Relaxed structures: RuB2

Films of RuB2 were cut with (10-10) or (11-20) faces. Each has the bulk's composition, and bare surfaces. The in-plane lattice was held at the bulk's, and all atoms relaxed.

The (11-20) surface of RuB2 (P63/mmc), 8.7 Å film, relaxed in r2SCAN (VASP):
36
Lattice="7.2401 0 0 0 5.051 0 0 0 20.2463" pbc="T T F"
B 0.341 0.785 6.556
B 3.279 0.785 6.556
B 3.961 4.266 6.556
B 6.899 4.266 6.556
Ru 5.43 0.748 6.68
Ru 1.81 4.303 6.68
Ru 1.81 1.707 7.927
B 3.986 1.697 7.914
B 6.874 1.697 7.914
Ru 5.43 3.344 7.927
B 0.366 3.354 7.914
B 3.254 3.354 7.914
B 0.381 0.838 9.387
B 3.239 0.838 9.387
Ru 5.43 0.864 9.419
Ru 1.81 4.187 9.419
B 4.001 4.213 9.387
B 6.859 4.213 9.387
Ru 1.81 1.661 10.827
Ru 5.43 3.39 10.827
B 4.001 1.687 10.859
B 6.859 1.687 10.859
B 0.381 3.364 10.859
B 3.239 3.364 10.859
B 0.366 0.828 12.332
B 3.254 0.828 12.332
Ru 5.43 0.818 12.319
Ru 1.81 4.232 12.319
B 3.986 4.222 12.332
B 6.874 4.222 12.332
Ru 1.81 1.778 13.567
Ru 5.43 3.273 13.567
B 3.961 1.741 13.691
B 6.899 1.741 13.691
B 0.341 3.31 13.691
B 3.279 3.31 13.691

The (11-20) surface of RuB2 (P63/mmc), 8.7 Å film, relaxed in PBEsol (Quantum ESPRESSO):
36
Lattice="7.2223 0 0 0 5.0205 0 0 0 20.2463" pbc="T T F"
B 0.343 0.785 6.568
B 3.268 0.785 6.568
B 3.955 4.235 6.568
B 6.879 4.235 6.568
Ru 5.417 0.745 6.697
Ru 1.806 4.276 6.697
Ru 1.806 1.696 7.941
B 3.98 1.686 7.931
B 6.854 1.686 7.931
B 0.368 3.335 7.931
B 3.243 3.335 7.931
Ru 5.417 3.324 7.941
B 0.384 0.833 9.391
B 3.227 0.833 9.391
Ru 5.417 0.857 9.422
Ru 1.806 4.164 9.422
B 3.995 4.187 9.391
B 6.838 4.187 9.391
Ru 1.806 1.653 10.824
Ru 5.417 3.367 10.824
B 3.995 1.677 10.855
B 6.838 1.677 10.855
B 0.384 3.344 10.855
B 3.227 3.344 10.855
B 0.368 0.824 12.316
B 3.243 0.824 12.316
Ru 5.417 0.814 12.305
Ru 1.806 4.207 12.305
B 3.98 4.196 12.316
B 6.854 4.196 12.316
Ru 1.806 1.766 13.55
Ru 5.417 3.255 13.55
B 3.955 1.725 13.678
B 6.879 1.725 13.678
B 0.343 3.296 13.678
B 3.268 3.296 13.678
